WMo5N3 (P3m1)

The starting structure is that of Mo2N (R-3m), with 1/6 of the Mo replaced by W in one ordered arrangement.

Structure relaxed by r2SCAN in our DFT code. Relaxed separately: the hybrid HSE06 (our DFT code) and PBEsol (our DFT code).

Computing times, on virtual CPUs of a shared AMD EPYC server
Method | k-points | One run
r2SCAN (our DFT code) | 13×13×2 | 52 s on 1 CPU
r2SCAN (VASP) | 13×13×2 | not given
PBEsol (our DFT code) | 13×13×2 | 22 s on 1 CPU
r2SCAN+SOC (our DFT code) | 13×13×2 | 86 s on 1 CPU
HSE06 (our DFT code) | 12×12×2 | 56 s on 4 CPUs
One run is the wall time to compute the 9-atom cell from scratch, at fixed geometry with those k-points, plus any analysis of its bands, orbitals and charges, which differs between methods.

The resistivity is only the part that phonons cause in a perfect, ordered crystal, by the Boltzmann equation with harmonic phonons and no thermal expansion. In tests, half of 74 compounds measured 1.1 to 2 times r2SCAN's value, or 1.2 to 2.1 times PBEsol's, in part from their defects. A quarter measured more, carbides often several times as much, and a few about a third less than was computed. Spin-orbit coupling is left out, and can matter with W: in tests with Ta, W, Re, Ir and Pt, leaving it out put the resistivity 4 to 36% low. The mean over directions is the inverse of the mean conductivity, and is near a polycrystal's value. HSE06 tends to make a metal's bands too wide and its moments too large, so a GGA is often nearer to measurement.

The crystal is trigonal (P3m1). Its primitive cell in extended XYZ format, in Å:
9
Lattice="2.8794 0 0 -1.4397 2.4936 0 0 0 15.0061" pbc="T T T"
N 0 0 0.006
N 1.44 0.831 4.998
N 0 1.662 9.997
Mo 0 0 3.639
Mo 0 0 11.383
Mo 1.44 0.831 1.36
Mo 0 1.662 13.654
Mo 0 1.662 6.349
W 1.44 0.831 8.638

At 0 K, PBEsol finds no imaginary vibration in a supercell of 450 atoms.

Formation energy (eV/atom): r2SCAN gives −0.279, HSE06 gives −0.189, PBEsol gives −0.352
Volume per atom (Å³): r2SCAN gives 11.97, HSE06 gives 11.74, PBEsol gives 11.77
Resistivity from phonons at 300 K (mean over directions), in μΩ cm: PBEsol gives 33.7
Bulk modulus (GPa): PBEsol gives 338

It has no band gap in r2SCAN, and the states at the Fermi level are mainly Mo d. It has none in HSE06 either. VdW-DF2 in the program VASP disagrees on the volume per atom, giving 12.94 Å³.